Relaxed structures: CdCN2

In CdCN2, one Cd atom in 8 was replaced by Al or Zn. All runs used one cell of 32 atoms, in which the atoms and the lattice relaxed.

Al substituting for Cd in CdCN2 (R-3m), 1 in 8, relaxed in r2SCAN:
{"group": "R-3m", "cell": {"a": 7.031, "c": 28.757}, "sites": [["Al", "3a", 0, 0, 0], ["C", "6c", 0, 0, 0.2504], ["C", "18h", 0.0349, 0.5174, 0.7481], ["Cd", "3b", 0, 0, 0.5], ["Cd", "9d", 0, 0.5, 0.5], ["Cd", "9e", 0, 0.5, 0], ["N", "6c", 0, 0, 0.2079], ["N", "6c", 0, 0, 0.2933], ["N", "18h", 0.0049, 0.5025, 0.7902], ["N", "18h", 0.0518, 0.5259, 0.7053]]}

Al substituting for Cd in CdCN2 (R-3m), 1 in 8, relaxed in PBEsol:
{"group": "R-3m", "cell": {"a": 6.976, "c": 28.754}, "sites": [["Al", "3a", 0, 0, 0], ["C", "6c", 0, 0, 0.2506], ["C", "18h", 0.034, 0.517, 0.7483], ["Cd", "3b", 0, 0, 0.5], ["Cd", "9d", 0, 0.5, 0.5], ["Cd", "9e", 0, 0.5, 0], ["N", "6c", 0, 0, 0.2079], ["N", "6c", 0, 0, 0.2937], ["N", "18h", 0.0048, 0.5024, 0.7906], ["N", "18h", 0.0495, 0.5248, 0.7052]]}

Al substituting for Cd in CdCN2 (R-3m), 1 in 8, relaxed in HSE06:
{"group": "R-3m", "cell": {"a": 7.079, "c": 28.635}, "sites": [["Al", "3a", 0, 0, 0], ["C", "6c", 0, 0, 0.2509], ["C", "18h", 0.036, 0.518, 0.7482], ["Cd", "3b", 0, 0, 0.5], ["Cd", "9d", 0, 0.5, 0.5], ["Cd", "9e", 0, 0.5, 0], ["N", "6c", 0, 0, 0.2084], ["N", "6c", 0, 0, 0.2938], ["N", "18h", 0.0064, 0.5032, 0.7904], ["N", "18h", 0.0532, 0.5266, 0.7054]]}

Zn substituting for Cd in CdCN2 (R-3m), 1 in 8, relaxed in r2SCAN:
{"group": "R-3m", "cell": {"a": 7.02, "c": 28.943}, "sites": [["C", "6c", 0, 0, 0.2504], ["C", "18h", 0.0104, 0.5052, 0.7489], ["Cd", "3b", 0, 0, 0.5], ["Cd", "9d", 0, 0.5, 0.5], ["Cd", "9e", 0, 0.5, 0], ["N", "6c", 0, 0, 0.2081], ["N", "6c", 0, 0, 0.2928], ["N", "18h", 0.0004, 0.5002, 0.7912], ["N", "18h", 0.0207, 0.5104, 0.7065], ["Zn", "3a", 0, 0, 0]]}

Zn substituting for Cd in CdCN2 (R-3m), 1 in 8, relaxed in PBEsol:
{"group": "R-3m", "cell": {"a": 6.98, "c": 28.857}, "sites": [["C", "6c", 0, 0, 0.2505], ["C", "18h", 0.0104, 0.5052, 0.7489], ["Cd", "3b", 0, 0, 0.5], ["Cd", "9d", 0, 0.5, 0.5], ["Cd", "9e", 0, 0.5, 0], ["N", "6c", 0, 0, 0.2078], ["N", "6c", 0, 0, 0.2933], ["N", "18h", 0.0005, 0.5003, 0.7916], ["N", "18h", 0.0206, 0.5103, 0.7062], ["Zn", "3a", 0, 0, 0]]}

Zn substituting for Cd in CdCN2 (R-3m), 1 in 8, relaxed in HSE06:
{"group": "R-3m", "cell": {"a": 7.066, "c": 28.847}, "sites": [["C", "6c", 0, 0, 0.2506], ["C", "18h", 0.0101, 0.5051, 0.749], ["Cd", "3b", 0, 0, 0.5], ["Cd", "9d", 0, 0.5, 0.5], ["Cd", "9e", 0, 0.5, 0], ["N", "6c", 0, 0, 0.2083], ["N", "6c", 0, 0, 0.293], ["N", "18h", 0.0008, 0.5004, 0.7914], ["N", "18h", 0.0196, 0.5098, 0.7066], ["Zn", "3a", 0, 0, 0]]}
